Relaxed structures: Ru4Co4Si3Ge

In Ru4Co4Si3Ge, a fraction x of the Ru atoms was replaced by Ni. Every composition used one cell of 12 atoms with 4 of these sites, and the atoms and the lattice relaxed.

NiRu3Co4Si3Ge (Pm), relaxed in PBEsol:
{"group": "Pm", "cell": {"a": 4.998, "b": 3.99, "c": 6.918, "beta": 92.13}, "sites": [["Co", "1a", 0.0107, 0, 0.2394], ["Co", "1a", 0.2405, 0, 0.5855], ["Co", "1a", 0.5033, 0, 0.2851], ["Co", "1b", 0.49, 0.5, 0.709], ["Ge", "1a", 0.7464, 0, 0.5812], ["Ni", "1b", 0.7628, 0.5, 0.3998], ["Ru", "1a", 0.6576, 0, 0.93], ["Ru", "1b", 0.3422, 0.5, 0.0875], ["Ru", "1b", 0.9938, 0.5, 0.76], ["Si", "1a", 0.1729, 0, 0.9198], ["Si", "1b", 0.2452, 0.5, 0.4189], ["Si", "1b", 0.8347, 0.5, 0.0837]]}

NiRu3Co4Si3Ge (Pm), relaxed in HSE06:
{"group": "Pm", "cell": {"a": 4.988, "b": 4.029, "c": 6.835, "beta": 92.64}, "sites": [["Co", "1a", 0.0084, 0, 0.2435], ["Co", "1a", 0.2705, 0, 0.596], ["Co", "1a", 0.503, 0, 0.2823], ["Co", "1b", 0.4843, 0.5, 0.7084], ["Ge", "1a", 0.7676, 0, 0.5753], ["Ni", "1b", 0.7572, 0.5, 0.394], ["Ru", "1a", 0.654, 0, 0.9225], ["Ru", "1b", 0.3349, 0.5, 0.0946], ["Ru", "1b", 0.9904, 0.5, 0.7561], ["Si", "1a", 0.1703, 0, 0.9259], ["Si", "1b", 0.2336, 0.5, 0.4233], ["Si", "1b", 0.8257, 0.5, 0.078]]}

Ni2Ru2Co4Si3Ge (Pm), spin-polarized, relaxed in PBEsol:
{"group": "Pm", "cell": {"a": 4.995, "b": 3.763, "c": 7.199, "beta": 90.46}, "sites": [["Co", "1a", 0.0313, 0, 0.775], ["Co", "1a", 0.1788, 0, 0.4415], ["Co", "1a", 0.5351, 0, 0.7133], ["Co", "1b", 0.4585, 0.5, 0.2898], ["Ge", "1a", 0.7003, 0, 0.3975], ["Ni", "1a", 0.666, 0, 0.0592], ["Ni", "1b", 0.8276, 0.5, 0.574], ["Ru", "1b", 0.3284, 0.5, 0.9277], ["Ru", "1b", 0.9626, 0.5, 0.2171], ["Si", "1a", 0.2105, 0, 0.1138], ["Si", "1b", 0.2935, 0.5, 0.5979], ["Si", "1b", 0.8075, 0.5, 0.893]]}

Ni2Ru2Co4Si3Ge (Pm), spin-polarized, relaxed in HSE06 (doubtful):
{"group": "Pm", "cell": {"a": 5.169, "b": 3.804, "c": 7.233, "beta": 92.12}, "sites": [["Co", "1a", 0.0297, 0, 0.7679], ["Co", "1a", 0.1859, 0, 0.4459], ["Co", "1a", 0.5409, 0, 0.7114], ["Co", "1b", 0.4635, 0.5, 0.2836], ["Ge", "1a", 0.7263, 0, 0.3919], ["Ni", "1a", 0.6548, 0, 0.0611], ["Ni", "1b", 0.8376, 0.5, 0.5787], ["Ru", "1b", 0.3163, 0.5, 0.9293], ["Ru", "1b", 0.9647, 0.5, 0.2169], ["Si", "1a", 0.2103, 0, 0.1134], ["Si", "1b", 0.289, 0.5, 0.5989], ["Si", "1b", 0.7812, 0.5, 0.9009]]}

Ni3RuCo4Si3Ge (Pm), spin-polarized, relaxed in PBEsol:
{"group": "Pm", "cell": {"a": 4.933, "b": 3.715, "c": 7.174, "beta": 91.35}, "sites": [["Co", "1a", 0.0446, 0, 0.7839], ["Co", "1a", 0.1727, 0, 0.4363], ["Co", "1a", 0.5326, 0, 0.7126], ["Co", "1b", 0.4482, 0.5, 0.2815], ["Ge", "1a", 0.6906, 0, 0.4035], ["Ni", "1b", 0.3339, 0.5, 0.9285], ["Ni", "1b", 0.8354, 0.5, 0.5716], ["Ni", "1b", 0.9612, 0.5, 0.2286], ["Ru", "1a", 0.6756, 0, 0.0593], ["Si", "1a", 0.193, 0, 0.1069], ["Si", "1b", 0.2979, 0.5, 0.6028], ["Si", "1b", 0.8143, 0.5, 0.8848]]}

Ni3RuCo4Si3Ge (Pm), spin-polarized, relaxed in HSE06 (doubtful):
{"group": "Pm", "cell": {"a": 5.049, "b": 3.787, "c": 7.254, "beta": 90.77}, "sites": [["Co", "1a", 0.0446, 0, 0.2239], ["Co", "1a", 0.1798, 0, 0.5593], ["Co", "1a", 0.5338, 0, 0.2838], ["Co", "1b", 0.4581, 0.5, 0.7172], ["Ge", "1a", 0.7199, 0, 0.5997], ["Ni", "1b", 0.3178, 0.5, 0.0631], ["Ni", "1b", 0.8315, 0.5, 0.4317], ["Ni", "1b", 0.9791, 0.5, 0.7833], ["Ru", "1a", 0.6697, 0, 0.9392], ["Si", "1a", 0.1909, 0, 0.9035], ["Si", "1b", 0.2831, 0.5, 0.3828], ["Si", "1b", 0.7916, 0.5, 0.1125]]}

Ni4Co4Si3Ge (Pm), relaxed in HSE06:
{"group": "Pm", "cell": {"a": 5.002, "b": 3.63, "c": 7.013, "beta": 90.24}, "sites": [["Co", "1a", 0.0395, 0, 0.1983], ["Co", "1a", 0.1685, 0, 0.5599], ["Co", "1a", 0.5424, 0, 0.2895], ["Co", "1b", 0.4449, 0.5, 0.7135], ["Ge", "1a", 0.7052, 0, 0.6095], ["Ni", "1a", 0.6636, 0, 0.94], ["Ni", "1b", 0.3384, 0.5, 0.0668], ["Ni", "1b", 0.8424, 0.5, 0.4309], ["Ni", "1b", 0.9551, 0.5, 0.8009], ["Si", "1a", 0.2166, 0, 0.8847], ["Si", "1b", 0.2935, 0.5, 0.3913], ["Si", "1b", 0.7898, 0.5, 0.1146]]}
